Relaxed structures: W4Mo

Biaxial strain was applied to W4Mo in the (100) plane. Positive strain is tensile. The atoms and the rest of the lattice relaxed, so that the only stress is the imposed one.

W4Mo (Fmmm), -0.5% biaxial strain in the (100) plane, relaxed in PBE (VASP):
{"group": "Fmmm", "cell": {"a": 3.192, "b": 4.478, "c": 22.39}, "sites": [["Mo", "4a", 0, 0, 0], ["W", "8i", 0, 0, 0.1998], ["W", "8i", 0, 0, 0.4003]]}

W4Mo (Fmmm), -1% biaxial strain in the (100) plane, relaxed in PBE (VASP):
{"group": "Fmmm", "cell": {"a": 3.206, "b": 4.456, "c": 22.278}, "sites": [["Mo", "4a", 0, 0, 0], ["W", "8i", 0, 0, 0.1998], ["W", "8i", 0, 0, 0.4003]]}

W4Mo (Fmmm), -1.5% biaxial strain in the (100) plane, relaxed in PBE (VASP):
{"group": "Fmmm", "cell": {"a": 3.22, "b": 4.433, "c": 22.165}, "sites": [["Mo", "4a", 0, 0, 0], ["W", "8i", 0, 0, 0.1998], ["W", "8i", 0, 0, 0.4004]]}

W4Mo (Fmmm), -1.5% biaxial strain in the (100) plane, other dimensions held, relaxed in PBE (VASP):
{"group": "Fmmm", "cell": {"a": 3.178, "b": 4.433, "c": 22.165}, "sites": [["Mo", "4a", 0, 0, 0], ["W", "8i", 0, 0, 0.1998], ["W", "8i", 0, 0, 0.4004]]}
